Au3Ag6In2 (C2/m)

The starting structure is a calculated one from the Alexandria database (agm005619969).

Structure relaxed by r2SCAN in our DFT code. Relaxed separately: PBEsol (our DFT code) and the machine-learned potential PET-OMAD-S.

Computing times, on virtual CPUs of a shared AMD EPYC server
Method | k-points | One run
r2SCAN (our DFT code) | 8×8×3 | 2.2 min on 1 CPU
r2SCAN (VASP) | 8×8×3 | not given
PBEsol (our DFT code) | 8×8×3 | 76 s on 1 CPU
r2SCAN (our DFT code, second run) | 8×8×3 | 88 s on 2 CPUs
HSE06 (our DFT code) | 8×8×3 | 68 s on 8 CPUs
HSE12s (our DFT code) | 8×8×3 | 2.5 min on 8 CPUs
PET-OMAD-S | n/a | under 1 s on 1 CPU
One run is the wall time to compute the 11-atom cell from scratch, at fixed geometry with those k-points, plus any analysis of its bands, orbitals and charges, which differs between methods.

The density of states is a broadened average over interpolated bands, and can be 20% or more from the value at the Fermi level itself.

Property | Method and value
Formation energy (eV/atom) | r2SCAN gives −0.109, PBEsol gives −0.106, PET-OMAD-S gives −0.090
Volume per atom (Å³) | r2SCAN gives 18.06, PBEsol gives 17.49, PET-OMAD-S gives 17.44
Bulk modulus (GPa) | PBEsol gives 122, PET-OMAD-S gives 110
Density of states within 0.4 eV of E_F (states/eV per atom) | r2SCAN gives 0.26, PBEsol gives 0.28
Highest phonon at Γ (cm⁻¹) | PBEsol gives 157, PET-OMAD-S gives 155

It has no band gap in r2SCAN. It has none in HSE06 or HSE12s either.

At 0 K, PBEsol finds no imaginary vibration at the zone centre.

data_Au3Ag6In2
_symmetry_space_group_name_H-M 'C2/m'
_symmetry_Int_Tables_number 12
_cell_length_a 9.091
_cell_length_b 4.25
_cell_length_c 10.742
_cell_angle_alpha 90
_cell_angle_beta 106.74
_cell_angle_gamma 90
loop_
_atom_site_label
_atom_site_fract_x
_atom_site_fract_y
_atom_site_fract_z
Ag1 0.7262 0 0.0886
Ag2 0.3654 0 0.546
Ag3 0.4518 0 0.1774
In1 0.1811 0 0.2721
Au1 0 0 0
Au2 0.0921 0 0.6382